Relaxed structures: MnFeSe2

In MnFeSe2, every Mn atom was replaced by Cr, Co or Ni. Each began in the structure of MnFeSe2, and the atoms and the lattice relaxed within its symmetry.

CoFeSe2 (P-4m2), held on the lattice of MnFeSe2, relaxed in rev-vdW-DF2 (VASP) (doubtful):
{"group": "P-4m2", "cell": {"a": 3.541, "c": 5.774}, "sites": [["Co", "1a", 0, 0, 0], ["Fe", "1b", 0.5, 0.5, 0], ["Se", "2g", 0, 0.5, 0.7481]]}
